Relaxed structures: Rb2CdSbH

Films of Rb2CdSbH with (010) faces were cut to different thicknesses. Each has the bulk's composition, and bare surfaces. Indices refer to the conventional cell of the ordered crystal (P21/m). The in-plane lattice was held at the bulk's, and all atoms relaxed.

Rb2CdSbH (P21/m), relaxed in PBEsol:
{"group": "P2_1/m", "cell": {"a": 7.489, "b": 4.717, "c": 10.0, "beta": 108.87}, "sites": [["Cd", "2e", 0.4456, 0.25, 0.2432], ["H", "2e", 0.1851, 0.25, 0.1699], ["Rb", "2e", 0.1881, 0.75, 0.403], ["Rb", "2e", 0.2203, 0.75, 0.9547], ["Sb", "2e", 0.3488, 0.25, 0.7096]]}

The (010) surface of Rb2CdSbH (P21/m), 4.7 Å film, relaxed in r2SCAN:
10
Lattice="10.1487 0.0093 0 -2.45 7.1724 0 0 0 15.3573" pbc="T T F"
H 1.588 1.126 5.608
Rb -1.258 5.322 6.063
Rb 3.884 6.004 6.275
Cd 1.555 2.562 6.595
Sb 6.293 2.772 6.919
Sb 1.405 4.41 8.438
Cd 6.143 4.62 8.762
Rb 3.815 1.178 9.083
Rb 8.957 1.86 9.294
H 6.111 6.056 9.749

The (010) surface of Rb2CdSbH (P21/m), 4.7 Å film, relaxed in PBEsol:
10
Lattice="10.0028 -0.0004 0 -2.4216 7.0862 0 0 0 15.3573" pbc="T T F"
H 1.556 1.091 5.545
Rb -1.232 5.26 6.105
Rb 3.818 5.883 6.282
Cd 1.533 2.504 6.557
Sb 6.183 2.77 6.93
Sb 1.398 4.316 8.427
Cd 6.048 4.582 8.8
Rb 3.763 1.203 9.075
Rb 8.813 1.826 9.252
H 6.025 5.995 9.812

The (010) surface of Rb2CdSbH (P21/m), 7.1 Å film, relaxed in r2SCAN:
15
Lattice="10.1487 0.0093 0 -2.45 7.1724 0 0 0 17.7141" pbc="T T F"
Rb 3.698 6.359 5.881
Sb 5.609 3.241 6.335
Rb -1.369 5.41 6.462
H 2.426 0.909 6.59
Cd 2.889 2.676 6.99
Sb 1.169 4.025 8.847
Rb 4.409 0.386 8.866
Rb 8.149 1.916 8.851
Cd 5.179 4.48 8.858
H 4.66 6.328 8.864
Cd 2.884 2.69 10.718
H 2.415 0.924 11.122
Rb -1.36 5.409 11.241
Sb 5.608 3.24 11.381
Rb 3.733 6.373 11.848

The (010) surface of Rb2CdSbH (P21/m), 7.1 Å film, relaxed in PBEsol:
15
Lattice="10.0028 -0.0004 0 -2.4216 7.0862 0 0 0 17.7141" pbc="T T F"
Rb 3.667 6.244 5.923
Sb 5.54 3.169 6.355
Rb -1.358 5.35 6.492
H 2.352 0.898 6.619
Cd 2.834 2.646 7.003
Rb 8.042 1.897 8.848
Sb 1.152 4.021 8.836
Rb 4.351 0.401 8.875
Cd 5.077 4.396 8.86
H 4.588 6.234 8.871
Cd 2.826 2.674 10.698
H 2.331 0.929 11.09
Rb -1.343 5.352 11.199
Sb 5.539 3.168 11.366
Rb 3.73 6.267 11.821

The (010) surface of Rb2CdSbH (P21/m), 7.1 Å film, relaxed in HSE06:
15
Lattice="10.3162 -0.0153 0 -2.5078 7.1694 0 0 0 17.7141" pbc="T T F"
Rb 3.86 6.391 5.816
Sb 5.655 3.245 6.334
Rb -1.361 5.406 6.47
H 2.475 0.892 6.561
Cd 2.918 2.664 6.983
Rb 4.452 0.306 8.861
Rb 8.19 1.919 8.856
Sb 1.142 3.936 8.852
Cd 5.223 4.476 8.858
H 4.688 6.326 8.861
Cd 2.916 2.669 10.727
H 2.469 0.898 11.15
Rb -1.361 5.407 11.238
Sb 5.653 3.244 11.382
Rb 3.874 6.397 11.905

The (010) surface of Rb2CdSbH (P21/m), 9.4 Å film, relaxed in r2SCAN:
20
Lattice="10.1487 0.0093 0 -2.45 7.1724 0 0 0 20.0707" pbc="T T F"
Rb 3.458 6.294 6.104
Sb 5.453 2.919 6.412
Rb -1.72 5.467 6.601
H 1.722 1.133 6.962
Cd 2.69 2.737 7.034
Sb 1.279 4.636 8.63
Rb 9.313 1.666 8.716
Cd 6.103 3.845 8.954
H 6.638 5.738 9.048
Rb 3.595 0.964 9.575
Rb 4.103 6.218 10.495
H 1.06 1.444 11.023
Cd 1.595 3.337 11.117
Sb 6.419 2.546 11.441
Rb -1.615 5.516 11.355
Cd 5.008 4.445 13.036
H 5.976 6.049 13.109
Rb 9.419 1.715 13.469
Sb 2.245 4.263 13.658
Rb 4.24 0.887 13.967

The (010) surface of Rb2CdSbH (P21/m), 9.4 Å film, relaxed in PBEsol:
20
Lattice="10.0028 -0.0004 0 -2.4216 7.0862 0 0 0 20.0707" pbc="T T F"
Rb 3.439 6.212 6.171
Sb 5.377 2.879 6.413
Rb -1.683 5.395 6.648
H 1.677 1.101 7.01
Cd 2.643 2.695 7.048
Rb 9.195 1.644 8.739
Sb 1.278 4.586 8.655
Cd 6.002 3.791 8.946
H 6.537 5.666 9.051
Rb 3.533 0.945 9.57
Rb 4.048 6.141 10.501
H 1.044 1.42 11.02
Cd 1.578 3.294 11.125
Rb -1.614 5.442 11.331
Sb 6.303 2.5 11.416
Cd 4.938 4.391 13.023
H 5.904 5.985 13.061
Rb 9.264 1.691 13.423
Sb 2.204 4.206 13.658
Rb 4.142 0.874 13.899

The (010) surface of Rb2CdSbH (P21/m), 9.4 Å film, relaxed in HSE06:
20
Lattice="10.3162 -0.0153 0 -2.5078 7.1694 0 0 0 20.0707" pbc="T T F"
Rb 3.37 6.416 6.098
Sb 5.397 3.038 6.383
Rb -1.804 5.506 6.621
H 1.692 1.194 6.984
Cd 2.654 2.808 7.064
Sb 1.213 4.692 8.661
Rb 9.517 1.646 8.759
Cd 6.196 3.793 8.94
H 6.762 5.689 9.072
Rb 3.656 1.006 9.618
Rb 4.152 6.149 10.453
H 1.046 1.465 10.999
Cd 1.611 3.361 11.131
Rb -1.709 5.509 11.312
Sb 6.594 2.462 11.409
Cd 5.154 4.346 13.007
H 6.116 5.96 13.087
Rb 9.612 1.649 13.45
Sb 2.41 4.116 13.687
Rb 4.438 0.738 13.973
